Computed properties of Hf2Sn2S3Te5 (Pm)

This crystal was built from Hf2Sn2S3Se5 (Pm; itself made from HfSe2 by substitution) by replacing Se by Te.

How was it computed?
r2SCAN+D3(BJ): meta-GGA DFT (VASP), gave the structure
PBE+D3(BJ): plane-wave DFT (VASP), relaxed for itself

Computing times, on virtual CPUs of a shared server
Method | k-points | One run
r2SCAN+D3(BJ) (VASP) | 5×9×3 | not given
r2SCAN+D3(BJ) (GPAW) | 5×9×3 | 7.6 min on 8 CPUs
PBE+D3(BJ) (VASP) | 5×9×3 | not given
r2SCAN+rVV10 (VASP) | 5×9×3 | not given
One run is the wall time to compute the 12-atom cell from scratch, at fixed geometry with those k-points, plus any analysis of its bands, orbitals and charges, which differs between methods.

The density of states is a broadened average over interpolated bands, and can be 20% or more from the value at the Fermi level itself. The formation energy's elemental references include the S8 molecule.

Where are the atoms?
The crystal is monoclinic, Pm (No. 6), with a = 6.920 Å, b = 3.823 Å, c = 13.285 Å, β = 90.5°. Its sites are S 1a (0.337, 0, 0.1202), 1b (0.828, 1/2, 0.1167), 1b (0.831, 1/2, 0.6010); Te 1b (0.196, 1/2, 0.3640), 1b (0.191, 1/2, 0.8822), 1a (0.327, 0, 0.6331), 1a (0.651, 0, 0.3624), 1a (0.641, 0, 0.8815); Sn 1a (0.982, 0, 0.0038), 1a (0.996, 0, 0.4895); Hf 1b (0.499, 1/2, 0.0354), 1b (0.521, 1/2, 0.5103).

What does the calculation predict?
Method | Formation energy (eV/atom) | Volume per atom (Å³) | Density of states within 0.4 eV of E_F (states/eV per atom)
r2SCAN+D3(BJ) | −0.742 | 29.29 | 0.25
PBE+D3(BJ) | −0.641 | 28.34 | 0.34

It has no band gap in r2SCAN+D3(BJ).